Crystal record: MgY2NiLi (Cmmm)

This crystal was modelled from MgY2NiAg (Cmmm; itself made from MgGd2Ni2 by substitution) by replacing Ag by Cu, then replacing Cu by Li.

Method
We optimised the atoms and lattice with plane-wave PBEsol in GPAW, keeping the symmetry. We then ran LAK (VASP) on the result. For comparison we relaxed it with the machine-learned potential PET-OMat-S.

Computing times, on virtual CPUs of a shared server
Method | k-points | One run
PBEsol (GPAW) | 4×4×9 | 3 min on 8 CPUs
LAK (VASP) | 4×4×9 | not given
PET-OMat-S | n/a | under 1 s on 1 CPU
One run is the wall time to compute the 10-atom cell from scratch, at fixed geometry with those k-points, plus any analysis of its bands, orbitals and charges, which differs between methods.

The density of states is a broadened average over interpolated bands, and can be 20% or more from the value at the Fermi level itself. The properties listed below are for a state with no moment on Ni.

Properties
Method | Formation energy (eV/atom) | Volume per atom (Å³) | Bulk modulus (GPa) | Density of states at E_F (states/eV per atom)
PBEsol | −0.185 | 22.53 | n/a | 0.68
PET-OMat-S | −0.195 | 23.11 | 37 | n/a
LAK | n/a | n/a | n/a | 0.61

It has no band gap in PBEsol.

Stability
At 0 K, PET-OMat-S finds no imaginary vibration in a supercell of 20 atoms.

Structure
Orthorhombic, Cmmm (No. 65), with a = 11.059 Å, b = 11.242 Å, c = 3.625 Å
Mg 4e (1/4, 1/4, 0)
Ni 4g (0.1149, 0, 0)
Y 4h (0.2902, 0, 1/2), 4j (0, 0.1514, 1/2)
Li 4i (0, 0.3777, 0)